Monoclinic SnCSi6 from first principles

This crystal was derived from GeSi3 (P21/m; itself made from Si by substitution) by replacing Ge by Sn, then replacing 50% of the Sn by C in an ordered pattern.

How was it computed?
The DFT code relaxed the cell in PBEsol, with the DFT code's soft PAW datasets, plane waves to 420 eV, Gaussian smearing of 0.1 eV. A copy was also relaxed with the machine-learned potential MACE-MPA-0.

Computing times, on virtual CPUs of a shared Intel Xeon (Granite Rapids) server
Method | k-points | One run
PBEsol | 5×9×5 | 92 s on 1 CPU
r2SCAN | 5×9×5 | 66 s on 1 CPU
MACE-MPA-0 | n/a | under 1 s on 1 CPU
One run is the wall time to compute the 8-atom cell from scratch, at fixed geometry with those k-points, plus any analysis of its bands, orbitals and charges, which differs between methods.

The formation energy's elemental references include diamond-cubic C. The hardness isn't simulated, but is estimated as 0.151 times the shear modulus, by Teter's empirical rule. In tests on known covalent crystals, that was typically within 20% of the measured hardness, and at times 50% off. It leaves out the hardening of real samples by alloying, dopants and other defects.

Where are the atoms?
data_SnCSi6
_symmetry_space_group_name_H-M 'Pm'
_symmetry_Int_Tables_number 6
_cell_length_a 6.18
_cell_length_b 3.749
_cell_length_c 6.487
_cell_angle_alpha 90
_cell_angle_beta 90.18
_cell_angle_gamma 90
loop_
_atom_site_label
_atom_site_fract_x
_atom_site_fract_y
_atom_site_fract_z
Si1 0.9236 0 0.5965
Si2 0.4239 0.5 0.437
Si3 0.541 0 0.6232
Si4 0.0444 0.5 0.42
Si5 0.9708 0.5 0.0694
Si6 0.1181 0 0.9079
C1 0.4276 0 0.8949
Sn1 0.5507 0.5 0.0511

What does the calculation predict?
Property | PBEsol | MACE-MPA-0
Formation energy (eV/atom) | 0.163 | 0.178
Volume per atom (Å³) | 18.79 | 19.40
Bulk modulus (GPa) | 99 | 75
Vickers hardness estimate (GPa) | 9.3 | 6.1

It has no band gap in PBEsol.

What is known of its stability?
At 0 K, PBEsol finds no imaginary vibration at the zone centre. In PBEsol it is unstable against its elements.